Crystal record: Ba4Al6O12Se (I-43m)

This crystal was derived from Sr4Al6O12Te (I-43m) by replacing Sr by Ba, then replacing Te by Se.

How was it computed?
VASP relaxed the cell in r2SCAN, with PBE PAW potentials (O, Al, Se, Ba_sv_GW), a 520 eV cutoff, Gaussian smearing of 0.02 eV. A copy was also relaxed with the hybrid HSE06 (VASP) and PBEsol (Quantum ESPRESSO).

Computing times, on virtual CPUs of a shared Intel Xeon server
Method | k-points | One run
r2SCAN (VASP) | 3×3×3 | not given
PBEsol (Quantum ESPRESSO) | 3×3×3 | 4.4 min on 4 CPUs
MN15-L (VASP) | 3×3×3 | not given
mBJ (VASP) | 3×3×3 | not given
DD-r2SCANH (VASP) | 2×2×2 | not given
HSE06 (VASP) | 2×2×2 | not given
One run is the wall time to compute the 23-atom cell from scratch, at fixed geometry with those k-points, plus any analysis of its bands, orbitals and charges, which differs between methods. One run of DD-r2SCANH (VASP) leaves out the run for its permittivity. Semilocal runs correct the energies, forces and stresses of HSE06 (VASP) for a coarse k-mesh, and a single run's time leaves them out.

The HSE06 k-mesh is coarse, which can put its gap about 0.05 eV off.

What does the calculation predict?
Property | r2SCAN | HSE06 | PBEsol
Band gap (eV) | 3.37 | 4.00 | 2.89
Formation energy (eV/atom) | −3.301 | −3.156 | −3.000
Volume per atom (Å³) | 18.90 | 18.86 | 18.78
Bulk modulus (GPa) | 89 | n/a | 85
Harmonic-mean electron mass (m_e) | 0.411 | n/a | 0.399
Shear modulus (GPa) | 41 | n/a | 38

In r2SCAN the gap is direct; the valence edge is mainly Se p. The hybrid DD-r2SCANH in the program VASP disagrees on the band gap, giving 5.26 eV. mBJ in the program VASP disagrees on the band gap, giving 5.23 eV.

What is known of its stability?
At 0 K, PBEsol finds no imaginary vibration at the zone centre.

Where are the atoms?
data_Ba4Al6O12Se
_symmetry_space_group_name_H-M 'I-43m'
_symmetry_Int_Tables_number 217
_cell_length_a 9.545
_cell_length_b 9.545
_cell_length_c 9.545
_cell_angle_alpha 90
_cell_angle_beta 90
_cell_angle_gamma 90
loop_
_atom_site_label
_atom_site_fract_x
_atom_site_fract_y
_atom_site_fract_z
O1 0.024 0.3456 0.3456
Al1 0 0.25 0.5
Ba1 0.3027 0.3027 0.3027
Se1 0 0 0